Relaxed structures: MgSnSb2

One point defect at a time was put into MgSnSb2: Mg vacancy; Sn vacancy; Cu interstitial. The perfect cell has 28 atoms. Its lattice was held, and the atoms relaxed.

MgSnSb2 (R3m), relaxed in PBEsol (VASP):
{"group": "R3m", "cell": {"a": 4.631, "c": 22.164}, "sites": [["Mg", "3a", 0, 0, 0.9895], ["Sb", "3a", 0, 0, 0.1206], ["Sb", "3a", 0, 0, 0.6324], ["Sn", "3a", 0, 0, 0.5075]]}

A neutral Mg vacancy in MgSnSb2 (R3m), 28-atom cell, relaxed in PBEsol (VASP):
{"group": "R3", "cell": {"a": 12.253, "c": 22.164}, "sites": [["Mg", "9b", 0.0605, 0.2541, 0.6765], ["Mg", "9b", 0.1466, 0.7349, 0.0135], ["Sb", "3a", 0, 0, 0.3658], ["Sb", "3a", 0, 0, 0.8892], ["Sb", "9b", 0.0315, 0.1775, 0.0315], ["Sb", "9b", 0.0456, 0.2403, 0.544], ["Sb", "9b", 0.1415, 0.7138, 0.8811], ["Sb", "9b", 0.1466, 0.7244, 0.3672], ["Sn", "3a", 0, 0, 0.4921], ["Sn", "9b", 0.0449, 0.2311, 0.1567], ["Sn", "9b", 0.1465, 0.7127, 0.4936]]}

A neutral Sn vacancy in MgSnSb2 (R3m), 28-atom cell, relaxed in PBEsol (VASP):
{"group": "R3", "cell": {"a": 12.253, "c": 22.164}, "sites": [["Mg", "3a", 0, 0, 0.8623], ["Mg", "9b", 0.0617, 0.2433, 0.5333], ["Mg", "9b", 0.1811, 0.7038, 0.8651], ["Sb", "3a", 0, 0, 0.3343], ["Sb", "3a", 0, 0, 0.7304], ["Sb", "9b", 0.0437, 0.2321, 0.3993], ["Sb", "9b", 0.0644, 0.2527, 0.8838], ["Sb", "9b", 0.1407, 0.732, 0.2201], ["Sb", "9b", 0.1472, 0.7145, 0.7332], ["Sn", "9b", 0.0484, 0.2386, 0.0101], ["Sn", "9b", 0.1415, 0.7172, 0.3463]]}

A neutral Cu interstitial in MgSnSb2 (R3m), 28-atom cell, relaxed in PBEsol (VASP):
29
Lattice="-4.6312 -5.3476 -7.388 6.9468 -1.3369 -7.388 2.3156 -6.6846 7.388" pbc="T T T"
Sb 2.185 -6.627 -12.05
Sb 2.153 -3.992 -8.165
Sb 0.201 -8.096 -7.958
Sb 4.444 -7.974 -7.989
Mg -0.133 -5.394 -7.566
Mg 4.51 -5.232 -7.553
Cu 2.356 -9.37 -7.541
Sb 2.287 -9.286 -4.966
Sb -0.065 -5.269 -4.685
Sb 4.52 -5.243 -4.669
Sn 0.008 -10.632 -3.634
Sn 4.485 -10.628 -3.556
Sn 2.241 -6.669 -3.586
Sn 6.74 -6.688 -3.462
Sn -2.403 -6.516 -3.459
Sn -0.058 -2.627 -3.482
Sn 4.582 -2.641 -3.352
Mg -2.5 -9.261 -1.574
Sb -0.129 -10.62 -0.792
Sb 2.294 -6.595 -0.806
Sb -0.029 -2.728 -0.71
Sb 6.784 -6.53 -0.607
Mg 9.105 -8.09 -0.156
Mg 2.382 -3.926 -0.175
Mg 4.503 -8.038 -0.115
Mg 0 -7.871 -0.131
Sb -0.088 -8.02 2.741
Sb 4.598 -8.021 2.767
Sb 2.178 -3.94 2.8
